Computed properties of Sr2CdS3 (Immm)

This crystal was built from Sr2CdO3 (Immm) by replacing O by S.

Method
r2SCAN: meta-GGA DFT (our DFT code), gave the structure
G0W0@r2SCAN: many-body GW (VASP), at the r2SCAN geometry
PBEsol: plane-wave DFT (our DFT code), relaxed for itself

Computing times, on virtual CPUs of a shared AMD EPYC server
Method | k-points | One run
r2SCAN (our DFT code) | 6×6×6 | 50 s on 1 CPU
PBEsol (our DFT code) | 6×6×6 | 25 s on 1 CPU
r2SCAN+D3(BJ) (our DFT code) | 6×6×6 | 26 s on 1 CPU
TM (VASP) | 6×6×6 | not given
r2SCAN0 (our DFT code) | 4×4×4 | 54 s on 2 CPUs
HSE06 (VASP) | 4×4×4 | not given
G0W0@r2SCAN (VASP) | 4×4×4 | not given
evGW0@r2SCAN (VASP) | 3×3×3 | not given
One run is the wall time to compute the 6-atom cell from scratch, at fixed geometry with those k-points, plus any analysis of its bands, orbitals and charges, which differs between methods. Semilocal runs correct the energies, forces and stresses of r2SCAN0 (our DFT code) and HSE06 (VASP) for a coarse k-mesh, and a single run's time leaves them out.

The G0W0@r2SCAN gap is rough, as its basis and k-mesh aren't fully converged. The formation energy's elemental references include the S8 molecule.

Structure
{"space_group": "Immm (No. 71)", "abc_angstrom": [4.127, 5.941, 12.288], "angles": [90, 90, 90], "sites": [["S", "2d", 0, 0.5, 0], ["S", "4j", 0.5, 0, 0.1526], ["Sr", "4i", 0, 0, 0.3332], ["Cd", "2a", 0, 0, 0]]}

Sr has 6 S at 2.91 to 3.03 Å; Cd has 6 S at 2.79 to 2.97 Å.

Stability
At 0 K, r2SCAN finds it unstable, with imaginary vibration at the zone centre (down to 61i cm⁻¹).

Properties
Property | Method and value
Band gap (eV) | r2SCAN gives 2.55, G0W0@r2SCAN gives 3.37, PBEsol gives 2.03
Formation energy (eV/atom) | r2SCAN gives −1.857, PBEsol gives −1.614
Volume per atom (Å³) | r2SCAN gives 25.11, PBEsol gives 24.25
Bulk modulus (GPa) | PBEsol gives 59
Harmonic-mean electron mass (m_e) | r2SCAN gives 0.293, PBEsol gives 0.250
Long-wavelength refractive index | r2SCAN gives 2.29, PBEsol gives 2.46

In r2SCAN the gap is nearly direct; the valence edge is mainly S p; the conduction edge is mainly Cd s, S s and Sr s. The self-consistent evGW0@r2SCAN in the program VASP gives a band gap of 3.48 eV.